Relaxed structures: V3Co

In V3Co, every Co atom was replaced by Si, Sb or Au. Each began in the structure of V3Co, and the atoms and the lattice relaxed within its symmetry.

V3Co (Pm-3n), relaxed in PW91 (VASP):
{"group": "Pm-3n", "cell": {"a": 4.648}, "sites": [["Co", "2a", 0, 0, 0], ["V", "6c", 0, 0.5, 0.25]]}

V3Sb (Pm-3n), relaxed in PW91 (VASP):
{"group": "Pm-3n", "cell": {"a": 4.936}, "sites": [["Sb", "2a", 0, 0, 0], ["V", "6c", 0, 0.5, 0.25]]}

V3Au (Pm-3n), relaxed in PW91 (VASP):
{"group": "Pm-3n", "cell": {"a": 4.874}, "sites": [["Au", "2a", 0, 0, 0], ["V", "6c", 0, 0.5, 0.25]]}

V3Si (Pm-3n), held on the lattice of V3Co, relaxed in PBEsol (our DFT code):
{"group": "Pm-3n", "cell": {"a": 4.59}, "sites": [["Si", "2a", 0, 0, 0], ["V", "6c", 0, 0.5, 0.25]]}

V3Si (Pm-3n), held on the lattice of V3Co, relaxed in PW91 (VASP):
{"group": "Pm-3n", "cell": {"a": 4.648}, "sites": [["Si", "2a", 0, 0, 0], ["V", "6c", 0, 0.5, 0.25]]}

V3Si (Pm-3n), held on the lattice of V3Co, relaxed in r2SCAN (our DFT code):
{"group": "Pm-3n", "cell": {"a": 4.615}, "sites": [["Si", "2a", 0, 0, 0], ["V", "6c", 0, 0.5, 0.25]]}
